Monoclinic Hf4Mn2Fe5Co from first principles

This crystal was built from Hf2MnCo3 (R-3m) by replacing 83.3% of the Co by Fe in an ordered pattern.

Method
We optimised the atoms and lattice with plane-wave PBEsol, keeping the symmetry. We then ran the hybrid HSE06 on the result. For comparison we relaxed it with the machine-learned potential MACE-MPA-0.

Computing times, on virtual CPUs of a shared AMD EPYC server
Method | k-points | One run
PBEsol | 7×7×7 | 77 s on 4 CPUs
r2SCAN | 7×7×7 | 1.7 min on 4 CPUs
HSE06 | 7×7×7 | 2.9 min on 16 CPUs
HISS | 7×7×7 | 3.3 min on 16 CPUs
MACE-MPA-0 | n/a | under 1 s on 1 CPU
PBEsol+DMFT (w2dynamics) | 8×8×8 | not given
One run is the wall time to compute the 12-atom cell from scratch, at fixed geometry with those k-points, plus any analysis of its bands, orbitals and charges, which differs between methods. DMFT's k-points and times are for primitive cells, which can have fewer atoms, and one run covers its bands and all the iterations of its loop.

The formation energy's elemental references include antiferromagnetic fcc Mn. HSE06 tends to make a metal's bands too wide and its moments too large, so a GGA is often nearer to measurement. Bulk Hf4Mn2Fe5Co was computed with parallel spins. At its relaxed geometry under PBEsol, the lower of two antiparallel starts ends within 15 meV per magnetic atom, so the true order is left open.

Structure
The crystal is monoclinic (C2/m). Its primitive cell in POSCAR format:
Hf4Mn2Fe5Co
1.0
4.874 -0.0214 -0.0002
2.4555 -4.2103 -0.0002
2.4308 1.3891 -7.9062
Mn Fe Co Hf
2 5 1 4
Direct
0.9968 0.9996 0.0028
0.0032 0.5004 0.4972
0 0.75 0.75
0 0.25 0.75
0 0.75 0.25
0.5 0.75 0.75
0.5 0.25 0.25
0 0.25 0.25
0.3756 0.812 0.4364
0.3744 0.3127 0.9383
0.6244 0.688 0.0636
0.6256 0.1873 0.5617

Properties
Formation energy (eV/atom): PBEsol gives −0.335, MACE-MPA-0 gives −0.339
Spin moment per atom (μB): PBEsol gives 0.79, HSE06 gives 1.27
Volume per atom (Å³): PBEsol gives 13.49, MACE-MPA-0 gives 14.19
Bulk modulus (GPa): MACE-MPA-0 gives 161

It has no band gap in PBEsol. It has none in HSE06 or HISS either. Dynamical mean-field theory (PBEsol+DMFT in w2dynamics; U = 7.3 eV and J = 0.88 eV on Co d; U = 6.6 eV and J = 0.82 eV on Fe d; U = 6 eV and J = 0.76 eV on Mn d) describes the paramagnet at 600 K. Such results depend on U and J. The paramagnet is a metal whose quasiparticles are damped, so its mass enhancement is rough. It has a mass enhancement of 1.9 and unscreened d moments of up to 1.1 μB.

Stability
At 0 K, MACE-MPA-0 finds no imaginary vibration in a supercell of 48 atoms. Its PBEsol energy of mixing from Hf2MnCo3 and Hf2MnFe3 in the R-3m structure is +10 meV/atom.